Relaxed structures: IrCo3Te8

Sheets with different numbers of layers were taken from layered IrCo3Te8, stacked as in the bulk. Each sheet stands free in vacuum, and its atoms and in-plane lattice relaxed.

IrCo3Te8 (C2/m), relaxed in rVV10:
{"group": "C2/m", "cell": {"a": 11.255, "b": 7.74, "c": 8.755, "beta": 129.98}, "sites": [["Co", "2a", 0, 0, 0], ["Co", "4f", 0.25, 0.25, 0.5], ["Ir", "2b", 0, 0.5, 0], ["Te", "4i", 0.0481, 0, 0.3328], ["Te", "4i", 0.051, 0.5, 0.3441], ["Te", "8j", 0.2089, 0.2421, 0.1721]]}

A sheet of IrCo3Te8 (C2/m), 1 layer, relaxed in r2SCAN+rVV10:
12
Lattice="7.2751 -0.0027 0 -3.6352 6.3018 0 0 0 15.7654" pbc="T T F"
Te 0.068 2.061 6.392
Te 3.571 2.06 6.392
Te 1.821 5.25 6.438
Te -1.817 5.329 6.392
Co 0 0 7.883
Co 3.638 -0.001 7.883
Co 1.82 3.15 7.883
Ir -1.818 3.151 7.883
Te 1.819 1.049 9.327
Te 5.457 0.97 9.373
Te 0.069 4.239 9.373
Te 3.572 4.238 9.373

A sheet of IrCo3Te8 (C2/m), 1 layer, relaxed in rVV10:
12
Lattice="7.4344 -0.0028 0 -3.7148 6.4398 0 0 0 15.7654" pbc="T T F"
Te 0.071 2.106 6.375
Te 3.648 2.105 6.375
Te -1.857 5.447 6.375
Te 1.861 5.365 6.424
Co 0 0 7.883
Co 3.717 -0.001 7.883
Ir -1.857 3.22 7.883
Co 1.86 3.219 7.883
Te 1.859 1.072 9.342
Te 5.576 0.99 9.391
Te 0.071 4.332 9.391
Te 3.649 4.331 9.391

A sheet of IrCo3Te8 (C2/m), 2 layers, relaxed in r2SCAN+rVV10:
24
Lattice="7.4835 -0.0082 0 -3.744 6.4904 0 0 0 21.3929" pbc="T T F"
Te 0.07 2.116 6.508
Te 3.666 2.115 6.483
Te -1.877 5.492 6.508
Te 1.873 5.406 6.573
Co 3.733 0.015 7.937
Co 1.882 3.224 7.937
Ir 5.599 3.23 7.92
Co 0.011 0.006 7.951
Te 5.615 1.011 9.308
Te 1.874 1.081 9.271
Te 0.056 4.357 9.262
Te 3.687 4.355 9.308
Te -0.005 2.225 12.085
Te 3.736 2.155 12.122
Te -1.821 5.372 12.085
Te 1.81 5.369 12.131
Co 5.599 3.23 13.442
Ir 0.011 0.007 13.472
Co 3.728 0.012 13.456
Co 1.877 3.222 13.456
Te -0.007 4.321 14.82
Te 1.944 1.121 14.91
Te 5.54 1.12 14.885
Te 3.743 4.235 14.885

A sheet of IrCo3Te8 (C2/m), 2 layers, relaxed in rVV10:
24
Lattice="7.6317 -0.0066 0 -3.8166 6.6163 0 0 0 21.3929" pbc="T T F"
Te 0.074 2.155 6.426
Te 3.737 2.156 6.386
Te -1.914 5.602 6.426
Te 1.918 5.515 6.494
Co 0.014 0.008 7.895
Co 3.809 0.022 7.872
Co 1.926 3.286 7.872
Ir 5.704 3.291 7.851
Te 1.915 1.105 9.239
Te 0.058 4.443 9.213
Te 5.726 1.03 9.275
Te 3.758 4.441 9.275
Te -0.004 2.271 12.118
Te -1.853 5.476 12.118
Te 3.807 2.196 12.153
Te 1.847 5.474 12.179
Ir 0.018 0.01 13.542
Co 3.796 0.015 13.521
Co 1.913 3.278 13.521
Co 5.708 3.292 13.498
Te -0.013 4.402 14.898
Te 1.985 1.145 15.007
Te 5.648 1.146 14.967
Te 3.82 4.315 14.967
